Tetragonal SrLaCu2Ge12 from first principles

SrLaCu2Ge12 was derived from SrCuGa6 (P4/mmm) by replacing 50% of the Sr by La in an ordered pattern, then replacing Ga by Ge.

How was it computed?
r2SCAN: meta-GGA DFT (VASP), gave the structure
PBEsol: plane-wave DFT (Quantum ESPRESSO), relaxed for itself
PET-OMAD-S: machine-learned potential, relaxed for itself
GAM: plane-wave DFT (VASP), at the r2SCAN geometry

Computing times, on virtual CPUs of a shared Intel Xeon server
Method | k-points | One run
r2SCAN (VASP) | 5×5×5 | not given
r2SCAN (GPAW) | 5×5×5 | 17 min on 8 CPUs
PBEsol (Quantum ESPRESSO) | 5×5×5 | not given
GAM (VASP) | 5×5×5 | not given
PET-OMAD-S | n/a | under 1 s on 1 CPU
One run is the wall time to compute the 16-atom cell from scratch, at fixed geometry with those k-points, plus any analysis of its bands, orbitals and charges, which differs between methods.

The cell's proportions changed by 24% as it relaxed. A machine-learned potential finds that this structure, once disturbed, distorts and gains at least 19 meV per atom. GAM is a nonseparable gradient functional of the Minnesota family, made for molecules, including those with transition metals. The density of states is a broadened average over interpolated bands, and can be 20% or more from the value at the Fermi level itself.

Where are the atoms?
{"space_group": "I4/mmm (No. 139)", "abc_angstrom": [7.028, 7.028, 13.317], "angles": [90, 90, 90], "sites": [["Cu", "4e", 0, 0, 0.2429], ["Ge", "8g", 0, 0.5, 0.0963], ["Ge", "16m", 0.2386, 0.2386, 0.1588], ["La", "2a", 0, 0, 0], ["Sr", "2b", 0, 0, 0.5]]}

What does the calculation predict?
Property | r2SCAN | PBEsol | PET-OMAD-S | GAM
Formation energy (eV/atom) | −0.018 | −0.084 | −0.099 | n/a
Volume per atom (Å³) | 20.55 | 20.04 | 20.00 | n/a
Density of states within 0.4 eV of E_F (states/eV per atom) | 0.38 | 0.45 | n/a | 0.44

It has no band gap in r2SCAN.

What is known of its stability?
At 0 K, PET-OMAD-S finds it unstable, with imaginary vibration at the zone centre (down to 49i cm⁻¹).